Trigonal Sc9B3InSn2 from first principles

Sc9B3InSn2 was modelled from Sc3BPb (Pm-3m) by replacing Pb by In, then replacing 66.7% of the In by Sn in an ordered pattern.

Method
r2SCAN: meta-GGA DFT (VASP), gave the structure
PBEsol: plane-wave DFT (VASP), relaxed for itself
SevenNet-0: machine-learned potential, relaxed for itself

Computing times, on virtual CPUs of a shared server
Method | k-points | One run
r2SCAN (VASP) | 6×6×4 | not given
r2SCAN (GPAW) | 6×6×4 | 46 min on 8 CPUs
PBEsol (VASP) | 6×6×4 | not given
TPSS (VASP) | 6×6×4 | not given
SevenNet-0 | n/a | under 1 s on 1 CPU
One run is the wall time to compute the 15-atom cell from scratch, at fixed geometry with those k-points, plus any analysis of its bands, orbitals and charges, which differs between methods.

The density of states is a broadened average over interpolated bands, and can be 20% or more from the value at the Fermi level itself.

Structure
The crystal is trigonal (P-3m1). Its primitive cell in extended XYZ format, in Å:
15
Lattice="-4.6621 0 -4.6621 4.6621 4.6621 0 4.6632 -4.6632 -4.6632" pbc="T T T"
B 2.329 -2.329 -6.991
B 2.332 -2.332 -2.332
B 2.335 2.328 -2.335
Sc -2.331 0 -2.331
Sc 2.338 -0.001 -7
Sc 2.325 0 -2.325
Sc 0.001 -2.338 -7
Sc 4.662 2.337 -2.325
Sc 0 2.331 -2.331
Sc 2.331 2.331 0
Sc 2.338 -2.338 -4.663
Sc 2.325 2.337 -4.662
In 0 0 0
Sn 4.659 0.003 -4.659
Sn 0.005 -0.005 -4.667

Properties
Property | Method and value
Formation energy (eV/atom) | r2SCAN gives −0.641, PBEsol gives −0.569, SevenNet-0 gives −0.574
Volume per atom (Å³) | r2SCAN gives 20.27, PBEsol gives 19.64, SevenNet-0 gives 20.43
Bulk modulus (GPa) | SevenNet-0 gives 78
Density of states within 0.4 eV of E_F (states/eV per atom) | r2SCAN gives 0.37, PBEsol gives 0.47

It has no band gap in r2SCAN, and the states at the Fermi level are mainly Sc d.

Stability
At 0 K, SevenNet-0 finds it unstable, with imaginary vibration in a supercell of 60 atoms (down to 33i cm⁻¹). Its r2SCAN energy of mixing from Sc3BIn and Sc3BSn in the Pm-3m structure is −7 meV/atom.